Crystal record: YCuRh2C (P4/mmm)

YCuRh2C was modelled from YRuRh2C (P4/mmm) by replacing Ru by Cu.

r2SCAN: meta-GGA DFT (our DFT code), gave the structure
HSE06: hybrid DFT (VASP), at the r2SCAN geometry
PBEsol: plane-wave DFT (our DFT code), relaxed for itself
PET-OMat-S: machine-learned potential, relaxed for itself

Computing times, on virtual CPUs of a shared AMD EPYC server
Method | k-points | One run
r2SCAN (our DFT code) | 8×8×9 | 33 s on 1 CPU
r2SCAN (GPAW) | 8×8×9 | not given
PBEsol (our DFT code) | 8×8×9 | 18 s on 1 CPU
MS1 (VASP) | 8×8×9 | not given
r2SCAN+D3(BJ)-ATM (our DFT code) | 8×8×9 | 51 s on 1 CPU
HSE06 (VASP) | 8×8×8 | not given
PET-OMat-S | n/a | under 1 s on 1 CPU
One run is the wall time to compute the 5-atom cell from scratch, at fixed geometry with those k-points, plus any analysis of its bands, orbitals and charges, which differs between methods. HSE06 (VASP) takes its exact exchange from every second k-point along each axis.

A machine-learned potential finds that this structure, once disturbed, distorts and gains at least 80 meV per atom. The formation energy's elemental references include diamond-cubic C. HSE06 tends to make a metal's bands too wide and its moments too large, so a GGA is often nearer to measurement. The density of states is a broadened average over interpolated bands, and can be 20% or more from the value at the Fermi level itself.

The crystal is tetragonal (P4/mmm). Its primitive cell in extended XYZ format, in Å:
5
Lattice="4.1718 0 0 0 4.1718 0 0 0 4.0712" pbc="T T T"
C 2.086 2.086 2.036
Y 0 0 0
Cu 2.086 2.086 0
Rh 0 2.086 2.036
Rh 2.086 0 2.036

Property | r2SCAN | HSE06 | PBEsol | PET-OMat-S
Formation energy (eV/atom) | −0.272 | n/a | −0.236 | −0.247
Volume per atom (Å³) | 14.17 | n/a | 13.88 | 14.40
Bulk modulus (GPa) | n/a | n/a | 189 | 166
Density of states at E_F (states/eV per atom) | 0.62 | 0.31 | 0.66 | n/a
Shear modulus (GPa) | n/a | n/a | 41 | 29
Debye temperature from elasticity (K) | n/a | n/a | 303 | 257
Highest phonon at Γ (cm⁻¹) | n/a | n/a | 499 | 439

It has no band gap in r2SCAN. It has none in HSE06 either.

At 0 K, PBEsol finds it unstable, with imaginary vibration at the zone centre (down to 188i cm⁻¹).